Relaxed structures: In2GaAlO6

Biaxial strain was applied to In2GaAlO6 in the (0001) plane. Positive strain is tensile. The atoms and the rest of the lattice relaxed, so that the only stress is the imposed one.

In2GaAlO6 (P-6m2), -1% biaxial strain in the (0001) plane, relaxed in PBE:
{"group": "P-6m2", "cell": {"a": 3.293, "c": 12.221}, "sites": [["Al", "1e", "2/3", "1/3", 0], ["Ga", "1d", "1/3", "2/3", 0.5], ["In", "2g", 0, 0, 0.2456], ["O", "1a", 0, 0, 0], ["O", "1b", 0, 0, 0.5], ["O", "2h", "1/3", "2/3", 0.3357], ["O", "2i", "2/3", "1/3", 0.1553]]}

In2GaAlO6 (P-6m2), +2% biaxial strain in the (0001) plane, relaxed in PBE:
{"group": "P-6m2", "cell": {"a": 3.393, "c": 11.893}, "sites": [["Al", "1e", "2/3", "1/3", 0], ["Ga", "1d", "1/3", "2/3", 0.5], ["In", "2g", 0, 0, 0.2456], ["O", "1a", 0, 0, 0], ["O", "1b", 0, 0, 0.5], ["O", "2h", "1/3", "2/3", 0.3336], ["O", "2i", "2/3", "1/3", 0.1573]]}

In2GaAlO6 (P-6m2), +2% biaxial strain in the (0001) plane, other dimensions held, relaxed in PBE:
{"group": "P-6m2", "cell": {"a": 3.393, "c": 12.114}, "sites": [["Al", "1e", "2/3", "1/3", 0], ["Ga", "1d", "1/3", "2/3", 0.5], ["In", "2g", 0, 0, 0.2454], ["O", "1a", 0, 0, 0], ["O", "1b", 0, 0, 0.5], ["O", "2h", "1/3", "2/3", 0.334], ["O", "2i", "2/3", "1/3", 0.1566]]}
